Relaxed structures: GeSb4Te7

In GeSb4Te7, one Ge atom in 4 was replaced by Zn, Se or Tl. All runs used one cell of 48 atoms, in which the atoms and the lattice relaxed.

GeSb4Te7 (P-3m1), relaxed in r2SCAN+rVV10+SOC:
{"group": "P-3m1", "cell": {"a": 4.27, "c": 24.149}, "sites": [["Ge", "1a", 0, 0, 0], ["Sb", "2d", "1/3", "2/3", 0.5821], ["Sb", "2d", "1/3", "2/3", 0.8475], ["Te", "1b", 0, 0, 0.5], ["Te", "2c", 0, 0, 0.2227], ["Te", "2d", "1/3", "2/3", 0.0692], ["Te", "2d", "1/3", "2/3", 0.3472]]}

Zn substituting for Ge in GeSb4Te7 (P-3m1), 1 in 4, relaxed in r2SCAN+rVV10:
{"group": "P-3m1", "cell": {"a": 8.528, "c": 24.047}, "sites": [["Ge", "3e", 0, 0.5, 0], ["Sb", "2d", "1/3", "2/3", 0.5824], ["Sb", "2d", "1/3", "2/3", 0.8487], ["Sb", "6i", 0.1659, 0.3319, 0.1514], ["Sb", "6i", 0.1666, 0.3333, 0.4175], ["Te", "1b", 0, 0, 0.5], ["Te", "2c", 0, 0, 0.223], ["Te", "2d", "1/3", "2/3", 0.0695], ["Te", "2d", "1/3", "2/3", 0.3466], ["Te", "3f", 0, 0.5, 0.5], ["Te", "6i", 0.0011, 0.5005, 0.7783], ["Te", "6i", 0.1633, 0.3267, 0.9327], ["Te", "6i", 0.1669, 0.3338, 0.6535], ["Zn", "1a", 0, 0, 0]]}

Zn substituting for Ge in GeSb4Te7 (P-3m1), 1 in 4, relaxed in rVV10:
{"group": "P-3m1", "cell": {"a": 8.746, "c": 23.877}, "sites": [["Ge", "3e", 0, 0.5, 0], ["Sb", "2d", "1/3", "2/3", 0.5846], ["Sb", "2d", "1/3", "2/3", 0.8451], ["Sb", "6i", 0.1661, 0.3321, 0.1559], ["Sb", "6i", 0.1667, 0.3333, 0.4154], ["Te", "1b", 0, 0, 0.5], ["Te", "2c", 0, 0, 0.2287], ["Te", "2d", "1/3", "2/3", 0.0717], ["Te", "2d", "1/3", "2/3", 0.343], ["Te", "3f", 0, 0.5, 0.5], ["Te", "6i", 0.0014, 0.5007, 0.7726], ["Te", "6i", 0.1631, 0.3262, 0.9305], ["Te", "6i", 0.1669, 0.3338, 0.657], ["Zn", "1a", 0, 0, 0]]}

Se substituting for Ge in GeSb4Te7 (P-3m1), 1 in 4, spin-polarized, relaxed in r2SCAN+rVV10:
{"group": "P-3m1", "cell": {"a": 8.56, "c": 23.841}, "sites": [["Ge", "3e", 0, 0.5, 0], ["Sb", "2d", "1/3", "2/3", 0.583], ["Sb", "2d", "1/3", "2/3", 0.8548], ["Sb", "6i", 0.1669, 0.3338, 0.417], ["Sb", "6i", 0.1686, 0.3372, 0.155], ["Se", "1a", 0, 0, 0], ["Te", "1b", 0, 0, 0.5], ["Te", "2c", 0, 0, 0.2245], ["Te", "2d", "1/3", "2/3", 0.0701], ["Te", "2d", "1/3", "2/3", 0.3448], ["Te", "3f", 0, 0.5, 0.5], ["Te", "6i", 0.0017, 0.5009, 0.7758], ["Te", "6i", 0.1664, 0.3327, 0.6543], ["Te", "6i", 0.1697, 0.3393, 0.9287]]}

Se substituting for Ge in GeSb4Te7 (P-3m1), 1 in 4, spin-polarized, relaxed in rVV10:
{"group": "P-3m1", "cell": {"a": 8.776, "c": 23.755}, "sites": [["Ge", "3e", 0, 0.5, 0], ["Sb", "2d", "1/3", "2/3", 0.585], ["Sb", "2d", "1/3", "2/3", 0.8516], ["Sb", "6i", 0.1669, 0.3339, 0.4152], ["Sb", "6i", 0.1687, 0.3374, 0.1594], ["Se", "1a", 0, 0, 0], ["Te", "1b", 0, 0, 0.5], ["Te", "2c", 0, 0, 0.23], ["Te", "2d", "1/3", "2/3", 0.0724], ["Te", "2d", "1/3", "2/3", 0.3418], ["Te", "3f", 0, 0.5, 0.5], ["Te", "6i", 0.0011, 0.5006, 0.7702], ["Te", "6i", 0.1664, 0.3328, 0.6574], ["Te", "6i", 0.1692, 0.3385, 0.9267]]}

Tl substituting for Ge in GeSb4Te7 (P-3m1), 1 in 4, relaxed in r2SCAN+rVV10:
{"group": "P-3m1", "cell": {"a": 8.566, "c": 23.978}, "sites": [["Ge", "3e", 0, 0.5, 0], ["Sb", "2d", "1/3", "2/3", 0.5827], ["Sb", "2d", "1/3", "2/3", 0.8461], ["Sb", "6i", 0.1667, 0.3333, 0.4175], ["Sb", "6i", 0.1683, 0.3366, 0.1559], ["Te", "1b", 0, 0, 0.5], ["Te", "2c", 0, 0, 0.2251], ["Te", "2d", "1/3", "2/3", 0.0703], ["Te", "2d", "1/3", "2/3", 0.3468], ["Te", "3f", 0, 0.5, 0.5], ["Te", "6i", 0.0043, 0.5021, 0.2266], ["Te", "6i", 0.1667, 0.3335, 0.6537], ["Te", "6i", 0.1743, 0.3486, 0.9262], ["Tl", "1a", 0, 0, 0]]}

Tl substituting for Ge in GeSb4Te7 (P-3m1), 1 in 4, relaxed in rVV10:
{"group": "P-3m1", "cell": {"a": 8.781, "c": 23.927}, "sites": [["Ge", "3e", 0, 0.5, 0], ["Sb", "2d", "1/3", "2/3", 0.5843], ["Sb", "2d", "1/3", "2/3", 0.8432], ["Sb", "6i", 0.1667, 0.3334, 0.4157], ["Sb", "6i", 0.1683, 0.3366, 0.1599], ["Te", "1b", 0, 0, 0.5], ["Te", "2c", 0, 0, 0.2301], ["Te", "2d", "1/3", "2/3", 0.0724], ["Te", "2d", "1/3", "2/3", 0.3441], ["Te", "3f", 0, 0.5, 0.5], ["Te", "6i", 0.004, 0.502, 0.2314], ["Te", "6i", 0.1668, 0.3336, 0.6564], ["Te", "6i", 0.1744, 0.3487, 0.9242], ["Tl", "1a", 0, 0, 0]]}

Tl substituting for Ge in GeSb4Te7 (P-3m1), 1 in 4, relaxed in r2SCAN+rVV10+SOC:
{"group": "P-3m1", "cell": {"a": 8.567, "c": 23.996}, "sites": [["Ge", "3e", 0, 0.5, 0], ["Sb", "2d", "1/3", "2/3", 0.5827], ["Sb", "2d", "1/3", "2/3", 0.8467], ["Sb", "6i", 0.1667, 0.3334, 0.4174], ["Sb", "6i", 0.1684, 0.3368, 0.1561], ["Te", "1b", 0, 0, 0.5], ["Te", "2c", 0, 0, 0.2253], ["Te", "2d", "1/3", "2/3", 0.0703], ["Te", "2d", "1/3", "2/3", 0.3466], ["Te", "3f", 0, 0.5, 0.5], ["Te", "6i", 0.0038, 0.5019, 0.2267], ["Te", "6i", 0.1667, 0.3335, 0.6538], ["Te", "6i", 0.174, 0.348, 0.9264], ["Tl", "1a", 0, 0, 0]]}
